Relaxed structures: Y8Si5C

Biaxial strain was applied to Y8Si5C in the (001) plane. Positive strain is tensile. The atoms and the rest of the lattice relaxed, so that the only stress is the imposed one.

Y8Si5C (I-4), relaxed in r2SCAN+SOC (our DFT code):
{"group": "I-4", "cell": {"a": 8.583, "c": 8.859}, "sites": [["C", "2b", 0, 0, 0.5], ["Si", "2c", 0, 0.5, 0.25], ["Si", "8g", 0.1231, 0.7506, 0.8716], ["Y", "8g", 0.0571, 0.7126, 0.5529], ["Y", "8g", 0.0708, 0.8156, 0.1846]]}

Y8Si5C (I-4), relaxed in rMS-RPBEl (VASP):
{"group": "I-4", "cell": {"a": 8.613, "c": 8.913}, "sites": [["C", "2b", 0, 0, 0.5], ["Si", "2c", 0, 0.5, 0.25], ["Si", "8g", 0.1228, 0.7504, 0.871], ["Y", "8g", 0.0565, 0.713, 0.5524], ["Y", "8g", 0.0711, 0.8152, 0.1833]]}

Y8Si5C (I-4), relaxed in HSEsol (our DFT code):
{"group": "I-4", "cell": {"a": 8.496, "c": 8.77}, "sites": [["C", "2b", 0, 0, 0.5], ["Si", "2c", 0, 0.5, 0.25], ["Si", "8g", 0.1221, 0.7501, 0.872], ["Y", "8g", 0.0578, 0.7121, 0.5524], ["Y", "8g", 0.0708, 0.8164, 0.1858]]}

Y8Si5C (I-4), -1.2% biaxial strain in the (001) plane, relaxed in r2SCAN (our DFT code):
{"group": "I-4", "cell": {"a": 8.48, "c": 8.902}, "sites": [["C", "2b", 0, 0, 0.5], ["Si", "2c", 0, 0.5, 0.25], ["Si", "8g", 0.1211, 0.7499, 0.8721], ["Y", "8g", 0.0589, 0.712, 0.5526], ["Y", "8g", 0.0713, 0.816, 0.1852]]}

Y8Si5C (I-4), -1.2% biaxial strain in the (001) plane, relaxed in PBEsol (our DFT code):
{"group": "I-4", "cell": {"a": 8.368, "c": 8.769}, "sites": [["C", "2b", 0, 0, 0.5], ["Si", "2c", 0, 0.5, 0.25], ["Si", "8g", 0.1194, 0.7488, 0.8733], ["Y", "8g", 0.0615, 0.7106, 0.5516], ["Y", "8g", 0.0714, 0.8181, 0.1887]]}

Y8Si5C (I-4), -1.2% biaxial strain in the (001) plane, relaxed in r2SCAN+SOC (our DFT code):
{"group": "I-4", "cell": {"a": 8.48, "c": 8.902}, "sites": [["C", "2b", 0, 0, 0.5], ["Si", "2c", 0, 0.5, 0.25], ["Si", "8g", 0.1211, 0.7498, 0.8721], ["Y", "8g", 0.0589, 0.7119, 0.5526], ["Y", "8g", 0.0713, 0.816, 0.1852]]}

Y8Si5C (I-4), -1.2% biaxial strain in the (001) plane, relaxed in HSEsol (our DFT code):
{"group": "I-4", "cell": {"a": 8.394, "c": 8.81}, "sites": [["C", "2b", 0, 0, 0.5], ["Si", "2c", 0, 0.5, 0.25], ["Si", "8g", 0.1202, 0.7494, 0.8725], ["Y", "8g", 0.0595, 0.7116, 0.5521], ["Y", "8g", 0.0713, 0.8167, 0.1863]]}

Y8Si5C (I-4), -1.2% biaxial strain in the (001) plane, relaxed in HSE06 (our DFT code):
{"group": "I-4", "cell": {"a": 8.461, "c": 8.895}, "sites": [["C", "2b", 0, 0, 0.5], ["Si", "2c", 0, 0.5, 0.25], ["Si", "8g", 0.1207, 0.7497, 0.8718], ["Y", "8g", 0.0583, 0.7124, 0.5524], ["Y", "8g", 0.0713, 0.8157, 0.1846]]}

Y8Si5C (I-4), +1.2% biaxial strain in the (001) plane, relaxed in r2SCAN (our DFT code):
{"group": "I-4", "cell": {"a": 8.686, "c": 8.819}, "sites": [["C", "2b", 0, 0, 0.5], ["Si", "2c", 0, 0.5, 0.25], ["Si", "8g", 0.1258, 0.7514, 0.871], ["Y", "8g", 0.0553, 0.7136, 0.5532], ["Y", "8g", 0.0703, 0.815, 0.1839]]}

Y8Si5C (I-4), +1.2% biaxial strain in the (001) plane, relaxed in PBEsol (our DFT code):
{"group": "I-4", "cell": {"a": 8.571, "c": 8.688}, "sites": [["C", "2b", 0, 0, 0.5], ["Si", "2c", 0, 0.5, 0.25], ["Si", "8g", 0.1234, 0.7503, 0.8724], ["Y", "8g", 0.0579, 0.7116, 0.5521], ["Y", "8g", 0.0705, 0.8176, 0.1876]]}

Y8Si5C (I-4), +1.2% biaxial strain in the (001) plane, relaxed in r2SCAN+SOC (our DFT code):
{"group": "I-4", "cell": {"a": 8.686, "c": 8.819}, "sites": [["C", "2b", 0, 0, 0.5], ["Si", "2c", 0, 0.5, 0.25], ["Si", "8g", 0.1258, 0.7514, 0.871], ["Y", "8g", 0.0553, 0.7136, 0.5532], ["Y", "8g", 0.0703, 0.815, 0.1839]]}

Y8Si5C (I-4), +1.2% biaxial strain in the (001) plane, relaxed in HSEsol (our DFT code):
{"group": "I-4", "cell": {"a": 8.598, "c": 8.733}, "sites": [["C", "2b", 0, 0, 0.5], ["Si", "2c", 0, 0.5, 0.25], ["Si", "8g", 0.1245, 0.7509, 0.8715], ["Y", "8g", 0.056, 0.7128, 0.5527], ["Y", "8g", 0.0703, 0.816, 0.1852]]}

Y8Si5C (I-4), +1.2% biaxial strain in the (001) plane, relaxed in HSE06 (our DFT code):
{"group": "I-4", "cell": {"a": 8.667, "c": 8.818}, "sites": [["C", "2b", 0, 0, 0.5], ["Si", "2c", 0, 0.5, 0.25], ["Si", "8g", 0.1254, 0.7512, 0.8708], ["Y", "8g", 0.0548, 0.714, 0.553], ["Y", "8g", 0.0703, 0.8147, 0.1832]]}

Y8Si5C (I-4), +2.4% biaxial strain in the (001) plane, relaxed in r2SCAN (our DFT code):
{"group": "I-4", "cell": {"a": 8.789, "c": 8.781}, "sites": [["C", "2b", 0, 0, 0.5], ["Si", "2c", 0, 0.5, 0.25], ["Si", "8g", 0.1291, 0.7522, 0.8703], ["Y", "8g", 0.0534, 0.7149, 0.5535], ["Y", "8g", 0.0699, 0.8142, 0.183]]}

Y8Si5C (I-4), +2.4% biaxial strain in the (001) plane, relaxed in PBEsol (our DFT code):
{"group": "I-4", "cell": {"a": 8.673, "c": 8.65}, "sites": [["C", "2b", 0, 0, 0.5], ["Si", "2c", 0, 0.5, 0.25], ["Si", "8g", 0.1262, 0.7511, 0.8717], ["Y", "8g", 0.0559, 0.7125, 0.5523], ["Y", "8g", 0.0701, 0.8172, 0.1869]]}

Y8Si5C (I-4), +2.4% biaxial strain in the (001) plane, relaxed in r2SCAN+SOC (our DFT code):
{"group": "I-4", "cell": {"a": 8.789, "c": 8.781}, "sites": [["C", "2b", 0, 0, 0.5], ["Si", "2c", 0, 0.5, 0.25], ["Si", "8g", 0.1291, 0.7522, 0.8703], ["Y", "8g", 0.0534, 0.7149, 0.5535], ["Y", "8g", 0.0699, 0.8141, 0.183]]}

Y8Si5C (I-4), +2.4% biaxial strain in the (001) plane, relaxed in rMS-RPBEl (VASP):
{"group": "I-4", "cell": {"a": 8.819, "c": 8.84}, "sites": [["C", "2b", 0, 0, 0.5], ["Si", "2c", 0, 0.5, 0.25], ["Si", "8g", 0.1288, 0.752, 0.8697], ["Y", "8g", 0.053, 0.7151, 0.5531], ["Y", "8g", 0.0703, 0.8138, 0.1816]]}

Y8Si5C (I-4), +2.4% biaxial strain in the (001) plane, relaxed in HSEsol (our DFT code):
{"group": "I-4", "cell": {"a": 8.7, "c": 8.698}, "sites": [["C", "2b", 0, 0, 0.5], ["Si", "2c", 0, 0.5, 0.25], ["Si", "8g", 0.1275, 0.7517, 0.8708], ["Y", "8g", 0.0543, 0.7139, 0.553], ["Y", "8g", 0.0699, 0.8153, 0.1843]]}

Y8Si5C (I-4), +2.4% biaxial strain in the (001) plane, relaxed in HSE06 (our DFT code):
{"group": "I-4", "cell": {"a": 8.77, "c": 8.782}, "sites": [["C", "2b", 0, 0, 0.5], ["Si", "2c", 0, 0.5, 0.25], ["Si", "8g", 0.1287, 0.752, 0.8701], ["Y", "8g", 0.0531, 0.7153, 0.5534], ["Y", "8g", 0.0699, 0.8139, 0.1823]]}

Y8Si5C (I-4), +2.4% biaxial strain in the (001) plane, other dimensions held, relaxed in r2SCAN (our DFT code):
{"group": "I-4", "cell": {"a": 8.789, "c": 8.86}, "sites": [["C", "2b", 0, 0, 0.5], ["Si", "2c", 0, 0.5, 0.25], ["Si", "8g", 0.1286, 0.7523, 0.87], ["Y", "8g", 0.0532, 0.7159, 0.5537], ["Y", "8g", 0.0702, 0.8134, 0.1818]]}

Y8Si5C (I-4), +2.4% biaxial strain in the (001) plane, other dimensions held, relaxed in PBEsol (our DFT code):
{"group": "I-4", "cell": {"a": 8.673, "c": 8.727}, "sites": [["C", "2b", 0, 0, 0.5], ["Si", "2c", 0, 0.5, 0.25], ["Si", "8g", 0.1258, 0.7512, 0.8713], ["Y", "8g", 0.0557, 0.7135, 0.5524], ["Y", "8g", 0.0705, 0.8165, 0.1856]]}

Y8Si5C (I-4), +2.4% biaxial strain in the (001) plane, other dimensions held, relaxed in r2SCAN+SOC (our DFT code):
{"group": "I-4", "cell": {"a": 8.789, "c": 8.859}, "sites": [["C", "2b", 0, 0, 0.5], ["Si", "2c", 0, 0.5, 0.25], ["Si", "8g", 0.1286, 0.7522, 0.87], ["Y", "8g", 0.0532, 0.7158, 0.5537], ["Y", "8g", 0.0701, 0.8134, 0.1818]]}

Y8Si5C (I-4), +2.4% biaxial strain in the (001) plane, other dimensions held, relaxed in HSEsol (our DFT code):
{"group": "I-4", "cell": {"a": 8.7, "c": 8.77}, "sites": [["C", "2b", 0, 0, 0.5], ["Si", "2c", 0, 0.5, 0.25], ["Si", "8g", 0.1271, 0.7517, 0.8705], ["Y", "8g", 0.054, 0.7148, 0.5531], ["Y", "8g", 0.0702, 0.8146, 0.1832]]}

Y8Si5C (I-4), +2.4% biaxial strain in the (001) plane, other dimensions held, relaxed in HSE06 (our DFT code):
{"group": "I-4", "cell": {"a": 8.77, "c": 8.855}, "sites": [["C", "2b", 0, 0, 0.5], ["Si", "2c", 0, 0.5, 0.25], ["Si", "8g", 0.1282, 0.752, 0.8698], ["Y", "8g", 0.0529, 0.7161, 0.5535], ["Y", "8g", 0.0701, 0.8132, 0.1812]]}
